Relaxed structures: TlBiSe2

In TlBiSe2, every Tl atom was replaced by Li, Na or Cs. Each began in the structure of TlBiSe2, and the atoms and the lattice relaxed within its symmetry.

TlBiSe2 (R-3m), relaxed in r2SCAN (GPAW):
{"group": "R-3m", "cell": {"a": 4.275, "c": 22.771}, "sites": [["Bi", "3a", 0, 0, 0], ["Se", "6c", 0, 0, 0.2609], ["Tl", "3b", 0, 0, 0.5]]}

TlBiSe2 (R-3m), relaxed in vdW-DF-C09 (SIESTA):
{"group": "R-3m", "cell": {"a": 4.272, "c": 22.304}, "sites": [["Bi", "3a", 0, 0, 0], ["Se", "6c", 0, 0, 0.2586], ["Tl", "3b", 0, 0, 0.5]]}

LiBiSe2 (R-3m), relaxed in PBEsol (VASP):
{"group": "R-3m", "cell": {"a": 4.08, "c": 19.49}, "sites": [["Bi", "3a", 0, 0, 0], ["Li", "3b", 0, 0, 0.5], ["Se", "6c", 0, 0, 0.244]]}

LiBiSe2 (R-3m), relaxed in LDA (GPAW):
{"group": "R-3m", "cell": {"a": 4.043, "c": 19.235}, "sites": [["Bi", "3a", 0, 0, 0], ["Li", "3b", 0, 0, 0.5], ["Se", "6c", 0, 0, 0.2432]]}

LiBiSe2 (R-3m), relaxed in vdW-DF-C09 (SIESTA):
{"group": "R-3m", "cell": {"a": 4.106, "c": 19.491}, "sites": [["Bi", "3a", 0, 0, 0], ["Li", "3b", 0, 0, 0.5], ["Se", "6c", 0, 0, 0.2424]]}

NaBiSe2 (R-3m), relaxed in PBEsol (VASP):
{"group": "R-3m", "cell": {"a": 4.168, "c": 21.059}, "sites": [["Bi", "3a", 0, 0, 0], ["Na", "3b", 0, 0, 0.5], ["Se", "6c", 0, 0, 0.2534]]}

NaBiSe2 (R-3m), relaxed in LDA (GPAW):
{"group": "R-3m", "cell": {"a": 4.125, "c": 20.641}, "sites": [["Bi", "3a", 0, 0, 0], ["Na", "3b", 0, 0, 0.5], ["Se", "6c", 0, 0, 0.252]]}

NaBiSe2 (R-3m), relaxed in vdW-DF-C09 (SIESTA):
{"group": "R-3m", "cell": {"a": 4.19, "c": 20.994}, "sites": [["Bi", "3a", 0, 0, 0], ["Na", "3b", 0, 0, 0.5], ["Se", "6c", 0, 0, 0.2515]]}

CsBiSe2 (R-3m), relaxed in LDA (GPAW):
{"group": "R-3m", "cell": {"a": 4.248, "c": 24.529}, "sites": [["Bi", "3a", 0, 0, 0], ["Cs", "3b", 0, 0, 0.5], ["Se", "6c", 0, 0, 0.2676]]}

CsBiSe2 (R-3m), relaxed in vdW-DF-C09 (SIESTA):
{"group": "R-3m", "cell": {"a": 4.312, "c": 24.614}, "sites": [["Bi", "3a", 0, 0, 0], ["Cs", "3b", 0, 0, 0.5], ["Se", "6c", 0, 0, 0.2665]]}

CsBiSe2 (R-3m), held on the lattice of TlBiSe2, relaxed in PBEsol (VASP):
{"group": "R-3m", "cell": {"a": 4.24, "c": 22.169}, "sites": [["Bi", "3a", 0, 0, 0], ["Cs", "3b", 0, 0, 0.5], ["Se", "6c", 0, 0, 0.2648]]}

CsBiSe2 (R-3m), held on the lattice of TlBiSe2, relaxed in LDA (GPAW):
{"group": "R-3m", "cell": {"a": 4.202, "c": 21.667}, "sites": [["Bi", "3a", 0, 0, 0], ["Cs", "3b", 0, 0, 0.5], ["Se", "6c", 0, 0, 0.2641]]}

CsBiSe2 (R-3m), held on the lattice of TlBiSe2, relaxed in vdW-DF-C09 (SIESTA):
{"group": "R-3m", "cell": {"a": 4.271, "c": 22.307}, "sites": [["Bi", "3a", 0, 0, 0], ["Cs", "3b", 0, 0, 0.5], ["Se", "6c", 0, 0, 0.2639]]}
